Orthorhombic GaBO2Se from first principles

This crystal was built from GaBO2Te (Cc; itself made from Ga2S2Te by substitution) by replacing Te by Se.

Structure relaxed by PBEsol in the program VASP. Also run on that structure: the hybrid HSE06@PBE (GPAW) and rSCAN (VASP).

Computing times, on virtual CPUs of a shared server
Method | k-points | One run
PBEsol (VASP) | 6×6×7 | not given
rSCAN (VASP) | 6×6×7 | not given
HSE06@PBE (GPAW) | 3×3×4 | 5 min on 2 CPUs
One run is the wall time to compute the 10-atom cell from scratch, at fixed geometry with those k-points, plus any analysis of its bands, orbitals and charges, which differs between methods.

An atom moved by 1.4 Å as the cell relaxed, so its bonds may not be those that it was built with. A machine-learned potential finds that this structure, once disturbed, distorts and gains at least 87 meV per atom. The HSE06@PBE k-mesh misses a band edge, which was reached by a step of 0.17 eV along the PBEsol bands.

data_GaBO2Se
_symmetry_space_group_name_H-M 'Ima2'
_symmetry_Int_Tables_number 46
_cell_length_a 4.866
_cell_length_b 9.331
_cell_length_c 6.32
_cell_angle_alpha 90
_cell_angle_beta 90
_cell_angle_gamma 90
loop_
_atom_site_label
_atom_site_fract_x
_atom_site_fract_y
_atom_site_fract_z
B1 0.25 0.0535 0.3777
O1 0 0 0.3145
O2 0.25 0.1853 0.486
Ga1 0.25 0.357 0.2943
Se1 0.25 0.6152 0.3444

Ga has 2 O at 1.99 to 2.01 and 3 Se at 2.43 to 2.47 Å; B has 3 O at 1.37 to 1.41 Å.

Property | Method and value
Band gap (eV) | PBEsol gives 0.85, HSE06@PBE gives 1.74, rSCAN gives 1.26
Formation energy (eV/atom) | PBEsol gives −1.497
Volume per atom (Å³) | PBEsol gives 14.35
Harmonic-mean electron mass (m_e) | PBEsol gives 0.358
Harmonic-mean hole mass (m_e) | PBEsol gives 2.46

In PBEsol the gap is indirect; the valence edge is mainly Se p. The machine-learned potential MACE-MPA-0 has no result, as its cell changes shape by over a third as it relaxes.